Relaxed structures: BeZnTe2

The crystal structure of BeZnTe2 was changed from P-4m2 to Pmc21, I-42d or Pmn21. The composition was held, and the atoms and the lattice relaxed within each structure's symmetry.

BeZnTe2 (P-4m2), relaxed in MS0 (VASP):
{"group": "P-4m2", "cell": {"a": 4.138, "c": 5.884}, "sites": [["Be", "1c", 0.5, 0.5, 0.5], ["Te", "2g", 0, 0.5, 0.2702], ["Zn", "1a", 0, 0, 0]]}

BeZnTe2 (I-42d), relaxed in MS0 (VASP):
{"group": "I-42d", "cell": {"a": 5.869, "c": 11.673}, "sites": [["Be", "4b", 0, 0, 0.5], ["Te", "8d", 0.2237, 0.75, 0.625], ["Zn", "4a", 0, 0, 0]]}

BeZnTe2 (Pmn21), relaxed in MS0 (VASP):
{"group": "Pmn2_1", "cell": {"a": 4.141, "b": 8.304, "c": 5.855}, "sites": [["Be", "2a", 0, 0.6139, 0.9991], ["Te", "2a", 0, 0.3856, 0.7338], ["Te", "2a", 0, 0.859, 0.7687], ["Zn", "2a", 0, 0.1259, 0]]}
